Relaxed structures: PbWO4

In PbWO4, every Pb atom was replaced by Sr or Ba. Each began in the structure of PbWO4, and the atoms and the lattice relaxed within its symmetry.

SrWO4 (I41/a), relaxed in PBEsol (VASP):
{"group": "I4_1/a", "origin": 2, "cell": {"a": 5.419, "c": 11.846}, "sites": [["O", "16f", 0.1448, 0.4857, 0.7088], ["Sr", "4a", 0, 0.25, 0.125], ["W", "4b", 0, 0.25, 0.625]]}

SrWO4 (I41/a), relaxed in LDA (ABINIT):
{"group": "I4_1/a", "origin": 2, "cell": {"a": 5.333, "c": 11.56}, "sites": [["O", "16f", 0.1498, 0.4839, 0.7101], ["Sr", "4a", 0, 0.25, 0.125], ["W", "4b", 0, 0.25, 0.625]]}

BaWO4 (I41/a), relaxed in LDA (ABINIT):
{"group": "I4_1/a", "origin": 2, "cell": {"a": 5.551, "c": 12.294}, "sites": [["Ba", "4a", 0, 0.25, 0.125], ["O", "16f", 0.1345, 0.4784, 0.7058], ["W", "4b", 0, 0.25, 0.625]]}

BaWO4 (I41/a), held on the lattice of PbWO4, relaxed in PBEsol (VASP):
{"group": "I4_1/a", "origin": 2, "cell": {"a": 5.465, "c": 11.908}, "sites": [["Ba", "4a", 0, 0.25, 0.125], ["O", "16f", 0.1486, 0.4762, 0.7095], ["W", "4b", 0, 0.25, 0.625]]}

BaWO4 (I41/a), held on the lattice of PbWO4, relaxed in LDA (ABINIT):
{"group": "I4_1/a", "origin": 2, "cell": {"a": 5.398, "c": 11.656}, "sites": [["Ba", "4a", 0, 0.25, 0.125], ["O", "16f", 0.1538, 0.4723, 0.7106], ["W", "4b", 0, 0.25, 0.625]]}
